Relaxed structures: Li2CrF6

In Li2CrF6, one Cr atom in 4 was replaced by Fe or Sb. All runs used one cell of 36 atoms, in which the atoms and the lattice relaxed.

Fe substituting for Cr in Li2CrF6 (P42/mnm), 1 in 4, spin-polarized, relaxed in PBEsol (Quantum ESPRESSO):
{"group": "Pmmm", "cell": {"a": 6.466, "b": 6.475, "c": 8.878}, "sites": [["Cr", "1d", 0.5, 0, 0.5], ["Cr", "1f", 0.5, 0.5, 0], ["Cr", "1g", 0, 0.5, 0.5], ["F", "2j", 0.2207, 0, 0.5], ["F", "2l", 0.2805, 0.5, 0.5], ["F", "2m", 0, 0.2831, 0], ["F", "2o", 0.5, 0.2213, 0], ["F", "4u", 0, 0.3076, 0.3495], ["F", "4v", 0.5, 0.1929, 0.3498], ["F", "4w", 0.197, 0, 0.1571], ["F", "4x", 0.308, 0.5, 0.1519], ["Fe", "1a", 0, 0, 0], ["Li", "2q", 0, 0, 0.3297], ["Li", "2r", 0, 0.5, 0.1632], ["Li", "2s", 0.5, 0, 0.1651], ["Li", "2t", 0.5, 0.5, 0.3341]]}

Sb substituting for Cr in Li2CrF6 (P42/mnm), 1 in 4, spin-polarized, relaxed in PBEsol (Quantum ESPRESSO):
{"group": "Pmmm", "cell": {"a": 6.479, "b": 6.56, "c": 8.971}, "sites": [["Cr", "1d", 0.5, 0, 0.5], ["Cr", "1f", 0.5, 0.5, 0], ["Cr", "1g", 0, 0.5, 0.5], ["F", "2i", 0.2939, 0, 0], ["F", "2k", 0.2118, 0.5, 0], ["F", "2n", 0, 0.2182, 0.5], ["F", "2p", 0.5, 0.2788, 0.5], ["F", "4u", 0, 0.1949, 0.1582], ["F", "4v", 0.5, 0.3062, 0.1513], ["F", "4w", 0.3044, 0, 0.3471], ["F", "4x", 0.192, 0.5, 0.3465], ["Li", "2q", 0, 0, 0.3574], ["Li", "2r", 0, 0.5, 0.1708], ["Li", "2s", 0.5, 0, 0.1818], ["Li", "2t", 0.5, 0.5, 0.3356], ["Sb", "1a", 0, 0, 0]]}
